Relaxed structures: CaH2O2

Sheets with different numbers of (0001) layers were taken from layered CaH2O2, stacked as in the bulk. Each sheet stands free in vacuum, and its atoms and in-plane lattice relaxed.

CaH2O2 (P-3m1), relaxed in PBE+D3(BJ) (Quantum ESPRESSO):
{"group": "P-3m1", "cell": {"a": 3.588, "c": 4.773}, "sites": [["Ca", "1a", 0, 0, 0], ["H", "2d", "1/3", "2/3", 0.4451], ["O", "2d", "1/3", "2/3", 0.2396]]}

CaH2O2 (P-3m1), relaxed in vdW-DF-cx (SIESTA):
{"group": "P-3m1", "cell": {"a": 3.586, "c": 4.752}, "sites": [["Ca", "1a", 0, 0, 0], ["H", "2d", "1/3", "2/3", 0.4476], ["O", "2d", "1/3", "2/3", 0.2395]]}

A sheet of CaH2O2 (P-3m1), 1 layer, relaxed in PBE+D3(BJ) (Quantum ESPRESSO):
5
Lattice="3.6054 0 0 -1.8027 3.1224 0 0 0 17.2431" pbc="T T F"
H 0 2.082 6.508
O 0 2.082 7.484
Ca 0 0 8.622
O 1.803 1.041 9.759
H 1.803 1.041 10.735

A sheet of CaH2O2 (P-3m1), 1 layer, relaxed in vdW-DF-cx (SIESTA):
5
Lattice="3.598 0 0 -1.799 3.116 0 0 0 17.2431" pbc="T T F"
H 0 2.077 6.513
O 0 2.077 7.496
Ca 0 0 8.622
O 1.799 1.039 9.747
H 1.799 1.039 10.73

A sheet of CaH2O2 (P-3m1), 2 layers, relaxed in PBE+D3(BJ) (Quantum ESPRESSO):
10
Lattice="3.5967 0 0 -1.7983 3.1148 0 0 0 21.9997" pbc="T T F"
H 0 2.077 6.49
O 0 2.077 7.466
Ca 0 0 8.605
O 1.798 1.038 9.748
H 1.798 1.038 10.729
H 0 2.077 11.271
O 0 2.077 12.252
Ca 0 0 13.395
O 1.798 1.038 14.534
H 1.798 1.038 15.51

A sheet of CaH2O2 (P-3m1), 2 layers, relaxed in vdW-DF-cx (SIESTA):
10
Lattice="3.5915 0 0 -1.7958 3.1104 0 0 0 21.9997" pbc="T T F"
H 0 2.074 6.51
O 0 2.074 7.493
Ca 0 0 8.619
O 1.796 1.037 9.758
H 1.796 1.037 10.748
H 0 2.074 11.252
O 0 2.074 12.242
Ca 0 0 13.381
O 1.796 1.037 14.507
H 1.796 1.037 15.489

A sheet of CaH2O2 (P-3m1), 3 layers, relaxed in PBE+D3(BJ) (Quantum ESPRESSO):
15
Lattice="3.5942 0 0 -1.7971 3.1127 0 0 0 26.7564" pbc="T T F"
H 0 2.075 6.491
O 0 2.075 7.466
Ca 0 0 8.606
O 1.797 1.038 9.749
H 1.797 1.038 10.73
H 0 2.075 11.257
O 0 2.075 12.237
Ca 0 0 13.378
O 1.797 1.038 14.519
H 1.797 1.038 15.5
H 0 2.075 16.027
O 0 2.075 17.007
Ca 0 0 18.151
O 1.797 1.038 19.29
H 1.797 1.038 20.266

A sheet of CaH2O2 (P-3m1), 3 layers, relaxed in vdW-DF-cx (SIESTA):
15
Lattice="3.5903 0 0 -1.7952 3.1093 0 0 0 26.7564" pbc="T T F"
H 0 2.073 6.516
O 0 2.073 7.499
Ca 0 0 8.623
O 1.795 1.036 9.762
H 1.795 1.036 10.752
H 0 2.073 11.253
O 0 2.073 12.242
Ca 0 0 13.378
O 1.795 1.036 14.514
H 1.795 1.036 15.504
H 0 2.073 16.004
O 0 2.073 16.994
Ca 0 0 18.133
O 1.795 1.036 19.258
H 1.795 1.036 20.241

A sheet of CaH2O2 (P-3m1), 4 layers, relaxed in PBE+D3(BJ) (Quantum ESPRESSO):
20
Lattice="3.593 0 0 -1.7965 3.1116 0 0 0 31.513" pbc="T T F"
H 0 2.074 6.494
O 0 2.074 7.47
Ca 0 0 8.609
O 1.797 1.037 9.753
H 1.797 1.037 10.734
H 0 2.074 11.257
O 0 2.074 12.238
Ca 0 0 13.379
O 1.797 1.037 14.519
H 1.797 1.037 15.5
H 0 2.074 16.013
O 0 2.074 16.994
Ca 0 0 18.134
O 1.797 1.037 19.275
H 1.797 1.037 20.256
H 0 2.074 20.779
O 0 2.074 21.76
Ca 0 0 22.904
O 1.797 1.037 24.043
H 1.797 1.037 25.019

A sheet of CaH2O2 (P-3m1), 4 layers, relaxed in vdW-DF-cx (SIESTA):
20
Lattice="3.5887 0 0 -1.7943 3.1079 0 0 0 31.513" pbc="T T F"
H 0 2.072 6.517
O 0 2.072 7.5
Ca 0 0 8.626
O 1.794 1.036 9.766
H 1.794 1.036 10.756
H 0 2.072 11.254
O 0 2.072 12.244
Ca 0 0 13.381
O 1.794 1.036 14.518
H 1.794 1.036 15.508
H 0 2.072 16.005
O 0 2.072 16.995
Ca 0 0 18.132
O 1.794 1.036 19.269
H 1.794 1.036 20.259
H 0 2.072 20.757
O 0 2.072 21.747
Ca 0 0 22.887
O 1.794 1.036 24.013
H 1.794 1.036 24.996
